Relaxed structures: RuGe

Films of RuGe with (001) faces were cut to different thicknesses. Each has the bulk's composition, and bare surfaces. The in-plane lattice was held at the bulk's, and all atoms relaxed.

The (001) surface of RuGe (P213), 4.8 Å film, relaxed in LDA (GPAW):
8
Lattice="4.7954 0 0 0 4.7954 0 0 0 16.5551" pbc="T T F"
Ge 3.971 1.2 6.765
Ge 0.824 3.596 6.765
Ru 1.588 1.199 7.418
Ru 3.208 3.596 7.419
Ru 3.985 1.198 9.136
Ru 0.81 3.597 9.137
Ge 1.573 1.199 9.791
Ge 3.222 3.597 9.79

The (001) surface of RuGe (P213), 7.2 Å film, relaxed in LDA (GPAW):
12
Lattice="4.7954 0 0 0 4.7954 0 0 0 18.9528" pbc="T T F"
Ge 1.645 3.902 6.631
Ru 4.034 3.21 6.788
Ge 4.121 0.834 7.316
Ru 1.773 1.672 7.692
Ru 0.67 4.178 8.941
Ge 3.138 3.174 9.051
Ge 0.741 1.622 9.902
Ru 3.067 0.617 10.011
Ru 4.17 3.124 11.26
Ge 1.724 3.962 11.637
Ru 1.636 1.585 12.165
Ge 4.043 0.894 12.322

The (001) surface of RuGe (P213), 9.6 Å film, relaxed in LDA (GPAW):
16
Lattice="4.7954 0 0 0 4.7954 0 0 0 21.3505" pbc="T T F"
Ge 1.666 3.913 6.669
Ru 4.052 3.201 6.798
Ge 4.162 0.824 7.271
Ru 1.808 1.633 7.673
Ge 3.146 3.184 9.045
Ru 0.669 4.179 8.972
Ge 0.768 1.635 9.886
Ru 3.035 0.614 10.06
Ru 4.158 3.012 11.29
Ge 1.63 4.032 11.465
Ge 4.048 0.786 12.305
Ru 1.729 1.781 12.378
Ru 0.59 4.031 13.677
Ge 3.032 3.221 14.079
Ru 3.142 0.803 14.553
Ge 0.732 1.515 14.681

The (001) surface of RuGe (P213), 12.0 Å film, relaxed in LDA (GPAW):
20
Lattice="4.7954 0 0 0 4.7954 0 0 0 23.7482" pbc="T T F"
Ge 1.652 3.921 6.669
Ru 4.041 3.204 6.796
Ge 4.143 0.826 7.273
Ru 1.792 1.644 7.675
Ge 3.14 3.192 9.045
Ru 0.659 4.183 8.976
Ge 0.761 1.639 9.884
Ru 3.018 0.625 10.065
Ru 4.15 3.014 11.298
Ge 1.615 4.019 11.45
Ge 4.013 0.777 12.299
Ru 1.752 1.781 12.45
Ru 0.621 4.171 13.683
Ge 3.159 3.156 13.864
Ge 0.743 1.603 14.704
Ru 3.057 0.612 14.772
Ru 4.189 3.151 16.074
Ge 1.745 3.97 16.476
Ru 1.643 1.591 16.952
Ge 4.05 0.875 17.08
